Crystal record: NbPt2Se4STe (Cm)

NbPt2Se4STe was built from TaPt2Se5Te (Cm; itself made from PtSe2 by substitution) by replacing 20% of the Se by S in an ordered pattern, then replacing Ta by Nb.

The geometry is from r2SCAN (VASP, 450 eV cutoff) under symmetry constraints. Single-point runs followed with the hybrid HSE06 (VASP). Values from PBEsol (GPAW) follow a separate relaxation.

Computing times, on virtual CPUs of a shared AMD EPYC server
Method | k-points | One run
r2SCAN (VASP) | 9×9×4 | not given
r2SCAN (GPAW) | 9×9×4 | 7.7 min on 8 CPUs
PBEsol (GPAW) | 9×9×4 | 2.8 min on 8 CPUs
HLE17 (VASP) | 9×9×4 | not given
HSE06 (VASP) | 8×8×4 | not given
One run is the wall time to compute the 9-atom cell from scratch, at fixed geometry with those k-points, plus any analysis of its bands, orbitals and charges, which differs between methods. HSE06 (VASP) takes its exact exchange from every second k-point along each axis.

The formation energy's elemental references include the S8 molecule. HSE06 tends to make a metal's bands too wide and its moments too large, so a GGA is often nearer to measurement. The density of states is a broadened average over interpolated bands, and can be 20% or more from the value at the Fermi level itself.

The crystal is monoclinic (Cm). Its primitive cell in fractional coordinates:
a, b, c = 7.201, 7.201, 8.533 Å; α, β, γ = 105.71°, 105.71°, 29.16°
S 0.7238 0.7238 0.6192
Se 0.9707 0.9707 0.6962
Se 0.0147 0.0147 0.3682
Se 0.3814 0.3814 0.9702
Se 0.6336 0.6336 0.0189
Te 0.2922 0.2922 0.3345
Nb 0.6304 0.6304 0.3092
Pt 0.0106 0.0106 0.028
Pt 0.3426 0.3426 0.6557

Property | Method and value
Formation energy (eV/atom) | r2SCAN gives −0.519, PBEsol gives −0.469
Volume per atom (Å³) | r2SCAN gives 23.00, PBEsol gives 21.22
Density of states at E_F (states/eV per atom) | r2SCAN gives 0.27, HSE06 gives 0.15, PBEsol gives 0.43

It has no band gap in r2SCAN, and the states at the Fermi level are mainly Se p, Pt d and Nb d. It has none in HSE06 either. The machine-learned potential SevenNet-0 has no result, as it relaxes the crystal to another structure.